Monoclinic Co2Au10InSn3 from first principles

This crystal was derived from CoAu5In2 (Pm; itself made from Au3In by substitution) by replacing 75% of the In by Sn in an ordered pattern.

We optimised the atoms and lattice with plane-wave PBEsol, keeping the symmetry. We then ran the hybrid HSE06 on the result. For comparison we relaxed it with the machine-learned potential PET-OMat-S.

Computing times, on virtual CPUs of a shared AMD EPYC server
Method | k-points | One run
PBEsol | 6×6×6 | 3.8 min on 4 CPUs
HSE06 | 6×6×6 | 9.2 min on 16 CPUs
HISS | 6×6×6 | 9.5 min on 16 CPUs
PET-OMat-S | n/a | under 1 s on 1 CPU
PBEsol+DMFT (w2dynamics) | 6×6×6 | not given
One run is the wall time to compute the 16-atom cell from scratch, at fixed geometry with those k-points, plus any analysis of its bands, orbitals and charges, which differs between methods. DMFT's k-points and times are for primitive cells, which can have fewer atoms, and one run covers its bands and all the iterations of its loop.

HSE06 tends to make a metal's bands too wide and its moments too large, so a GGA is often nearer to measurement. The density of states is a broadened average over interpolated bands, and can be 20% or more from the value at the Fermi level itself. Bulk Co2Au10InSn3 was computed with parallel spins. At its relaxed geometry under PBEsol, one antiparallel start ends within 15 meV per magnetic atom, so the true order is left open.

data_Co2Au10InSn3
_symmetry_space_group_name_H-M 'Cm'
_symmetry_Int_Tables_number 8
_cell_length_a 10.643
_cell_length_b 8.928
_cell_length_c 7.737
_cell_angle_alpha 90
_cell_angle_beta 130.22
_cell_angle_gamma 90
loop_
_atom_site_label
_atom_site_fract_x
_atom_site_fract_y
_atom_site_fract_z
Co1 0.0351 0.2535 0.2568
Sn1 0.4129 0.2495 0.4706
In1 0.8385 0 0.0222
Sn2 0.3427 0 0.0265
Au1 0.6106 0 0.523
Au2 0.1029 0 0.5133
Au3 0.1613 0.2505 0.9981
Au4 0.4578 0 0.7263
Au5 0.9587 0 0.7298
Au6 0.3101 0.2487 0.7723
Au7 0.1712 0 0.229
Au8 0.679 0 0.2345

Property | PBEsol | HSE06 | PET-OMat-S
Formation energy (eV/atom) | 0.017 | n/a | 0.017
Spin moment per atom (μB) | 0.15 | 0.24 | n/a
Volume per atom (Å³) | 17.54 | n/a | 18.65
Density of states within 0.4 eV of E_F (states/eV per atom) | 0.62 | 0.26 | n/a

It has no band gap in PBEsol. It has none in HSE06 or HISS either. r2SCAN in a DFT program has no result, as it relaxes the crystal to another structure. Dynamical mean-field theory (PBEsol+DMFT in w2dynamics; U = 7.3 eV and J = 0.88 eV on Co d) describes the paramagnet at 600 K. Such results depend on U and J. The paramagnet is a metal whose quasiparticles are damped, so its mass enhancement is rough. It has a mass enhancement of 2.3 and unscreened d moments of up to 1.1 μB.

At 0 K, PET-OMat-S finds a vibration that is very soft or unstable.